Relaxed structures: ScS

Films of ScS with (001) faces were cut to different thicknesses. Each has the bulk's composition, and bare surfaces. The in-plane lattice was held at the bulk's, and all atoms relaxed.

The (001) surface of ScS (Fm-3m), 7.7 Å film, relaxed in PBEsol (Quantum ESPRESSO):
6
Lattice="3.6368 0 0 0 3.6368 0 0 0 18.1449" pbc="T T F"
S 1.818 1.818 6.332
Sc 0 0 6.68
S 0 0 9.072
Sc 1.818 1.818 9.072
Sc 0 0 11.465
S 1.818 1.818 11.813

The (001) surface of ScS (Fm-3m), 10.3 Å film, relaxed in PBEsol (Quantum ESPRESSO):
8
Lattice="3.6368 0 0 0 3.6368 0 0 0 20.7174" pbc="T T F"
S 1.818 1.818 6.33
Sc 0 0 6.681
Sc 1.818 1.818 8.979
S 0 0 9.14
S 1.818 1.818 11.578
Sc 0 0 11.738
Sc 1.818 1.818 14.037
S 0 0 14.387

The (001) surface of ScS (Fm-3m), 12.9 Å film, relaxed in PBEsol (Quantum ESPRESSO):
10
Lattice="3.6368 0 0 0 3.6368 0 0 0 23.2899" pbc="T T F"
S 1.818 1.818 6.325
Sc 0 0 6.679
Sc 1.818 1.818 8.993
S 0 0 9.121
Sc 0 0 11.645
S 1.818 1.818 11.645
S 0 0 14.169
Sc 1.818 1.818 14.297
Sc 0 0 16.611
S 1.818 1.818 16.965

The (001) surface of ScS (Fm-3m), 15.4 Å film, relaxed in PBEsol (Quantum ESPRESSO):
12
Lattice="3.6368 0 0 0 3.6368 0 0 0 25.8623" pbc="T T F"
S 1.818 1.818 6.337
Sc 0 0 6.696
Sc 1.818 1.818 9.046
S 0 0 9.11
Sc 0 0 11.598
S 1.818 1.818 11.663
S 0 0 14.2
Sc 1.818 1.818 14.265
Sc 0 0 16.816
S 1.818 1.818 16.752
Sc 1.818 1.818 19.166
S 0 0 19.525
